Trigonal LiRuSi2O6 from first principles

LiRuSi2O6 was modelled from LiIrPb2O6 (R3) by replacing Pb by Si, then replacing Ir by Ru.

Structure relaxed by HSE06 in our DFT code. Relaxed separately: r2SCAN (our DFT code), the machine-learned potential CHGNet 0.3.0 and PBEsol (our DFT code).

Computing times, on virtual CPUs of a shared AMD EPYC server
Method | k-points | One run
HSE06 (our DFT code) | 8×8×8 | 62 s on 8 CPUs
HSE06 (VASP) | 3×3×3 | not given
PBEsol (our DFT code) | 8×8×8 | 77 s on 1 CPU
r2SCAN (our DFT code) | 8×8×8 | 2 min on 1 CPU
r2SCAN (our DFT code, second run) | 8×8×8 | 63 s on 1 CPU
CHGNet 0.3.0 | n/a | under 1 s on 1 CPU
One run is the wall time to compute the 10-atom cell from scratch, at fixed geometry with those k-points, plus any analysis of its bands, orbitals and charges, which differs between methods. Semilocal runs correct the energies, forces and stresses of HSE06 (VASP) for a coarse k-mesh, and a single run's time leaves them out.

The density of states is a broadened average over interpolated bands, and can be 20% or more from the value at the Fermi level itself. Bulk LiRuSi2O6 was computed with parallel spins. At its relaxed geometry under PBEsol, the lower of two antiparallel starts ends about 20 meV per magnetic atom higher, and no other order was tried.

The crystal is trigonal (R3). Its primitive cell in POSCAR format:
LiRuSi2O6
1.0
2.4113 1.3922 4.176
-2.4113 1.3922 4.176
0 -2.7843 4.176
Li O Ru Si
1 6 1 2
Direct
0.9987 0.9987 0.9987
0.4333 0.0497 0.648
0.0497 0.648 0.4333
0.648 0.4333 0.0497
0.1434 0.5489 0.9353
0.5489 0.9353 0.1434
0.9353 0.1434 0.5489
0.4852 0.4852 0.4852
0.7849 0.7849 0.7849
0.2761 0.2761 0.2761

At 0 K, CHGNet 0.3.0 finds no imaginary vibration in a supercell of 80 atoms.

Property | HSE06 | r2SCAN | CHGNet 0.3.0 | PBEsol
Band gap (eV) | 2.12 | 0.46 | n/a | 0.00
Formation energy (eV/atom) | −2.043 | −2.110 | n/a | −2.000
Spin moment per atom (μB) | 0.10 | 0.10 | n/a | 0.10
Volume per atom (Å³) | 8.41 | 8.47 | 8.68 | 8.48
Bulk modulus (GPa) | n/a | n/a | 211 | n/a
Density of states at E_F (states/eV per atom) | n/a | n/a | n/a | 0.51

In HSE06 the conduction edge is mainly Ru d.